Relaxed structures: Li6S2Se

Biaxial strain was applied to Li6S2Se in the (001) plane. Positive strain is tensile. The atoms and the rest of the lattice relaxed, so that the only stress is the imposed one.

Li6S2Se (I4/mmm), relaxed in r2SCAN (our DFT code):
{"group": "I4/mmm", "cell": {"a": 4.091, "c": 17.392}, "sites": [["Li", "4d", 0, 0.5, 0.25], ["Li", "8g", 0, 0.5, 0.0873], ["S", "4e", 0, 0, 0.3312], ["Se", "2a", 0, 0, 0]]}

Li6S2Se (I4/mmm), relaxed in optB88-vdW (VASP):
{"group": "I4/mmm", "cell": {"a": 4.091, "c": 17.397}, "sites": [["Li", "4d", 0, 0.5, 0.25], ["Li", "8g", 0, 0.5, 0.0874], ["S", "4e", 0, 0, 0.3311], ["Se", "2a", 0, 0, 0]]}

Li6S2Se (I4/mmm), -1.5% biaxial strain in the (001) plane, relaxed in r2SCAN (our DFT code):
{"group": "I4/mmm", "cell": {"a": 4.03, "c": 17.514}, "sites": [["Li", "4d", 0, 0.5, 0.25], ["Li", "8g", 0, 0.5, 0.0874], ["S", "4e", 0, 0, 0.3312], ["Se", "2a", 0, 0, 0]]}

Li6S2Se (I4/mmm), -1.5% biaxial strain in the (001) plane, relaxed in PBEsol (our DFT code):
{"group": "I4/mmm", "cell": {"a": 4.003, "c": 17.414}, "sites": [["Li", "4d", 0, 0.5, 0.25], ["Li", "8g", 0, 0.5, 0.0875], ["S", "4e", 0, 0, 0.3312], ["Se", "2a", 0, 0, 0]]}

Li6S2Se (I4/mmm), -1.5% biaxial strain in the (001) plane, relaxed in optB88-vdW (VASP):
{"group": "I4/mmm", "cell": {"a": 4.03, "c": 17.525}, "sites": [["Li", "4d", 0, 0.5, 0.25], ["Li", "8g", 0, 0.5, 0.0876], ["S", "4e", 0, 0, 0.3311], ["Se", "2a", 0, 0, 0]]}

Li6S2Se (I4/mmm), -0.75% biaxial strain in the (001) plane, relaxed in r2SCAN (our DFT code):
{"group": "I4/mmm", "cell": {"a": 4.06, "c": 17.452}, "sites": [["Li", "4d", 0, 0.5, 0.25], ["Li", "8g", 0, 0.5, 0.0873], ["S", "4e", 0, 0, 0.3312], ["Se", "2a", 0, 0, 0]]}

Li6S2Se (I4/mmm), -0.75% biaxial strain in the (001) plane, relaxed in PBEsol (our DFT code):
{"group": "I4/mmm", "cell": {"a": 4.034, "c": 17.348}, "sites": [["Li", "4d", 0, 0.5, 0.25], ["Li", "8g", 0, 0.5, 0.0875], ["S", "4e", 0, 0, 0.3312], ["Se", "2a", 0, 0, 0]]}

Li6S2Se (I4/mmm), -0.75% biaxial strain in the (001) plane, relaxed in optB88-vdW (VASP):
{"group": "I4/mmm", "cell": {"a": 4.06, "c": 17.46}, "sites": [["Li", "4d", 0, 0.5, 0.25], ["Li", "8g", 0, 0.5, 0.0875], ["S", "4e", 0, 0, 0.3311], ["Se", "2a", 0, 0, 0]]}

Li6S2Se (I4/mmm), +0.75% biaxial strain in the (001) plane, relaxed in r2SCAN (our DFT code):
{"group": "I4/mmm", "cell": {"a": 4.122, "c": 17.333}, "sites": [["Li", "4d", 0, 0.5, 0.25], ["Li", "8g", 0, 0.5, 0.0872], ["S", "4e", 0, 0, 0.3312], ["Se", "2a", 0, 0, 0]]}

Li6S2Se (I4/mmm), +0.75% biaxial strain in the (001) plane, relaxed in PBEsol (our DFT code):
{"group": "I4/mmm", "cell": {"a": 4.095, "c": 17.221}, "sites": [["Li", "4d", 0, 0.5, 0.25], ["Li", "8g", 0, 0.5, 0.0873], ["S", "4e", 0, 0, 0.3312], ["Se", "2a", 0, 0, 0]]}

Li6S2Se (I4/mmm), +0.75% biaxial strain in the (001) plane, relaxed in optB88-vdW (VASP):
{"group": "I4/mmm", "cell": {"a": 4.122, "c": 17.335}, "sites": [["Li", "4d", 0, 0.5, 0.25], ["Li", "8g", 0, 0.5, 0.0874], ["S", "4e", 0, 0, 0.3312], ["Se", "2a", 0, 0, 0]]}

Li6S2Se (I4/mmm), +1.5% biaxial strain in the (001) plane, relaxed in r2SCAN (our DFT code):
{"group": "I4/mmm", "cell": {"a": 4.153, "c": 17.276}, "sites": [["Li", "4d", 0, 0.5, 0.25], ["Li", "8g", 0, 0.5, 0.0871], ["S", "4e", 0, 0, 0.3312], ["Se", "2a", 0, 0, 0]]}

Li6S2Se (I4/mmm), +1.5% biaxial strain in the (001) plane, relaxed in PBEsol (our DFT code):
{"group": "I4/mmm", "cell": {"a": 4.125, "c": 17.16}, "sites": [["Li", "4d", 0, 0.5, 0.25], ["Li", "8g", 0, 0.5, 0.0873], ["S", "4e", 0, 0, 0.3312], ["Se", "2a", 0, 0, 0]]}

Li6S2Se (I4/mmm), +1.5% biaxial strain in the (001) plane, relaxed in optB88-vdW (VASP):
{"group": "I4/mmm", "cell": {"a": 4.153, "c": 17.275}, "sites": [["Li", "4d", 0, 0.5, 0.25], ["Li", "8g", 0, 0.5, 0.0873], ["S", "4e", 0, 0, 0.3312], ["Se", "2a", 0, 0, 0]]}

Li6S2Se (I4/mmm), +1.5% biaxial strain in the (001) plane, other dimensions held, relaxed in r2SCAN (our DFT code):
{"group": "I4/mmm", "cell": {"a": 4.153, "c": 17.392}, "sites": [["Li", "4d", 0, 0.5, 0.25], ["Li", "8g", 0, 0.5, 0.0872], ["S", "4e", 0, 0, 0.3312], ["Se", "2a", 0, 0, 0]]}

Li6S2Se (I4/mmm), +1.5% biaxial strain in the (001) plane, other dimensions held, relaxed in PBEsol (our DFT code):
{"group": "I4/mmm", "cell": {"a": 4.125, "c": 17.283}, "sites": [["Li", "4d", 0, 0.5, 0.25], ["Li", "8g", 0, 0.5, 0.0873], ["S", "4e", 0, 0, 0.3312], ["Se", "2a", 0, 0, 0]]}

Li6S2Se (I4/mmm), +1.5% biaxial strain in the (001) plane, other dimensions held, relaxed in optB88-vdW (VASP):
{"group": "I4/mmm", "cell": {"a": 4.153, "c": 17.397}, "sites": [["Li", "4d", 0, 0.5, 0.25], ["Li", "8g", 0, 0.5, 0.0873], ["S", "4e", 0, 0, 0.3312], ["Se", "2a", 0, 0, 0]]}
